Ag3VO3 (I-43m)

The starting structure is that of Na3SbO3 (I-43m), with Sb replaced by V, and Na replaced by Ag.

Method
VASP relaxed the atoms and the lattice in PBE+U, with PBE PAW potentials (O, V_pv, Ag), a 520 eV cutoff, Gaussian smearing of 0.05 eV, U = 3.25 eV on V d and 3×3×3 k-points along the computed cell's own vectors. r2SCAN was run once at that geometry, with no U, from the same starting spins. The spins are collinear and spin–orbit coupling is left out, so no moment has an orbital part. An atom's moment is the part within a sphere round it, so the atoms' moments needn't add up to the cell's.

Computing times, on virtual CPUs of a shared Intel Xeon server
Method | k-points | Work | Runs | Total CPU time
PBE+U (VASP) | 3×3×3 | 1 cell of 28 atoms, relaxed | 4 | 2.1 h
r2SCAN (VASP) | 3×3×3 | 1 cell of 28 atoms, fixed geometry | 1 | 51 min
A total includes any relaxation, mostly from another method's geometry, and further runs for band edges, spin states, other properties or references, whose cells and meshes can differ.

The atoms moved far, or the cell changed much in shape, as it relaxed. So its bonds may not be those of the starting structure. The PBE+U formation energy is against the pure elements, each relaxed by the same method but with no U on V. It includes the fitted corrections of Wang et al. (2021) that the Materials Project uses: −0.687 eV for each O and −1.700 eV for each V. In a test on known compounds, such values lay typically 0.05 eV per atom from measured enthalpies, and over 0.18 in one case of ten. It doesn't show whether the crystal is stable against other compounds.

Results
Property | Method and value
Net spin moment of the 28-atom cell | PBE+U gives 0.00 μB, r2SCAN gives 0.01 μB
Formation energy | PBE+U gives −0.923 eV/atom
Volume | PBE+U gives 21.07 Å³ per atom

In PBE+U the state given has no atom with a moment of 0.1 μB or more, and a gap at the computed k-points. Its spins started with sizes of 3 μB on V. The crystal was first relaxed from a start with parallel spins, and two other patterns of signs were then tried at that geometry. Both ended with much the same moments as the first. An order that wasn't tried may lie lower. The relaxation kept the symmetry of the atoms and their starting spins. Any distortions of under 0.02 Å were then averaged out.

Structure
The crystal is cubic (I-43m). Its 28-atom cell in fractional coordinates:
a, b, c = 9.151, 9.151, 9.151 Å; α, β, γ = 109.47°, 109.47°, 109.47°
O 0.2159 0.8057 0.8057
O 0.4102 0 0.1943
O 0.4102 0.1943 0
O 0.8057 0.8057 0.2159
O 0 0.4102 0.1943
O 0 0.1943 0.4102
O 0.7841 0.5898 0.5898
O 0.5898 0.5898 0.7841
O 0.5898 0.7841 0.5898
O 0.1943 0.4102 0
O 0.1943 0 0.4102
O 0.8057 0.2159 0.8057
V 0.6098 0.6098 0.6098
V 0 0.3902 0
V 0.3902 0 0
V 0 0 0.3902
Ag 0.8176 0 0.5876
Ag 0.8176 0.5876 0
Ag 0.2299 0.4124 0.4124
Ag 0.4124 0.2299 0.4124
Ag 0.1824 0.7701 0.1824
Ag 0.5876 0 0.8176
Ag 0.5876 0.8176 0
Ag 0.1824 0.1824 0.7701
Ag 0 0.5876 0.8176
Ag 0 0.8176 0.5876
Ag 0.7701 0.1824 0.1824
Ag 0.4124 0.4124 0.2299

Spin moments in μB, in the same order of atoms:
PBE+U: 0.00 0.00 0.00 0.00 0.00 0.00 0.00 0.00 0.00 0.00 0.00 0.00 0.00 0.00 0.00 0.00 0.00 0.00 0.00 0.00 0.00 0.00 0.00 0.00 0.00 0.00 0.00 0.00
r2SCAN: 0.00 0.00 0.00 0.00 0.00 0.00 0.00 0.00 0.00 0.00 0.00 0.00 0.00 0.00 0.00 0.00 0.00 0.00 0.00 0.00 0.00 0.00 0.00 0.00 0.00 0.00 0.00 0.00